Crystal record: La3Sb2Se (P-3m1)

La3Sb2Se was derived from Y3Sb2Se (P-3m1) by replacing Y by La.

The geometry is from r2SCAN (our DFT code, 500 eV cutoff) under symmetry constraints. Values from PBEsol (our DFT code) follow a separate relaxation.

Computing times, on virtual CPUs of a shared AMD EPYC server
Method | k-points | One run
r2SCAN (our DFT code) | 11×11×4 | 70 s on 1 CPU
PBEsol (our DFT code) | 11×11×4 | 42 s on 1 CPU
SCAN (VASP) | 11×11×4 | not given
TM (VASP) | 11×11×4 | not given
HSE06 (our DFT code) | 9×9×3 | 81 s on 6 CPUs
HSE12s+SOC (our DFT code) | 9×9×3 | 3.7 min on 16 CPUs
One run is the wall time to compute the 6-atom cell from scratch, at fixed geometry with those k-points, plus any analysis of its bands, orbitals and charges, which differs between methods.

The plasma energy is the unscreened one, from the bands' slopes on the Fermi surface, which was sampled on a fine grid of its own, and not on the k-mesh. It is not the plasmon's energy, which is shifted by transitions between bands. Among metals that have been measured, Drude fits to optical data mostly come within 10% of such values for simple and noble metals. They are up to about 40% lower for transition metals and their compounds, and lower still for strongly correlated ones. The mean over directions is a root mean square. The resistivity is only the part that phonons cause in a perfect, ordered crystal, by the Boltzmann equation with harmonic phonons and no thermal expansion. In tests, half of 74 compounds measured 1.1 to 2 times r2SCAN's value, or 1.2 to 2.1 times PBEsol's, in part from their defects. A quarter measured more, carbides often several times as much, and a few about a third less than was computed. The mean over directions is the inverse of the mean conductivity, and is near a polycrystal's value.

The crystal is trigonal (P-3m1). Its primitive cell in JSON:
{"lattice_angstrom": [[4.5476, 0.0, 0.0], [-2.2738, 3.9383, 0.0], [0.0, 0.0, 11.0512]], "species": ["Se", "La", "La", "La", "Sb", "Sb"], "fractional": [[0.0, 0.0, 0.5], [0.0, 0.0, 0.0], [0.3333, 0.6667, 0.3421], [0.6667, 0.3333, 0.6579], [0.3333, 0.6667, 0.8258], [0.6667, 0.3333, 0.1742]]}

At 0 K, r2SCAN finds no imaginary vibration in a supercell of 192 atoms.

Property | r2SCAN | PBEsol
Formation energy (eV/atom) | −1.783 | −1.516
Volume per atom (Å³) | 32.99 | 31.46
Resistivity from phonons at 300 K (mean over directions), in μΩ cm | 34.5 | 33.9
Drude plasma energy (mean over directions), in eV | 3.09 | 3.07

It has no band gap in r2SCAN. It has none in HSE06 or HSE12s+SOC either.